Relaxed structures: W3MoS4Se4

Hydrostatic pressure was applied to W3MoS4Se4. The atoms and the lattice relaxed at each pressure.

W3MoS4Se4 (Pmm2), at 0.5 GPa, relaxed in rev-vdW-DF2 (VASP):
{"group": "Pmm2", "cell": {"a": 3.229, "b": 12.619, "c": 5.594}, "sites": [["Mo", "1b", 0, 0.5, 0.3322], ["S", "2g", 0, 0.3771, 0.667], ["S", "2h", 0.5, 0.377, 0.1661], ["Se", "2g", 0, 0.1358, 0.3334], ["Se", "2h", 0.5, 0.1358, 0.8334], ["W", "1a", 0, 0, 0.6667], ["W", "1c", 0.5, 0, 0.1668], ["W", "1d", 0.5, 0.5, 0.8344]]}

W3MoS4Se4 (Pmm2), at 1 GPa, relaxed in rev-vdW-DF2 (VASP):
{"group": "Pmm2", "cell": {"a": 3.225, "b": 12.532, "c": 5.586}, "sites": [["Mo", "1b", 0, 0.5, 0.3322], ["S", "2g", 0, 0.3762, 0.667], ["S", "2h", 0.5, 0.3761, 0.1661], ["Se", "2g", 0, 0.1368, 0.3334], ["Se", "2h", 0.5, 0.1368, 0.8334], ["W", "1a", 0, 0, 0.6667], ["W", "1c", 0.5, 0, 0.1668], ["W", "1d", 0.5, 0.5, 0.8344]]}

W3MoS4Se4 (Pmm2), at 2 GPa, relaxed in rev-vdW-DF2 (VASP):
{"group": "Pmm2", "cell": {"a": 3.215, "b": 12.39, "c": 5.57}, "sites": [["Mo", "1b", 0, 0.5, 0.3322], ["S", "2g", 0, 0.3747, 0.667], ["S", "2h", 0.5, 0.3746, 0.1662], ["Se", "2g", 0, 0.1384, 0.3334], ["Se", "2h", 0.5, 0.1384, 0.8334], ["W", "1a", 0, 0, 0.6667], ["W", "1c", 0.5, 0, 0.1667], ["W", "1d", 0.5, 0.5, 0.8344]]}
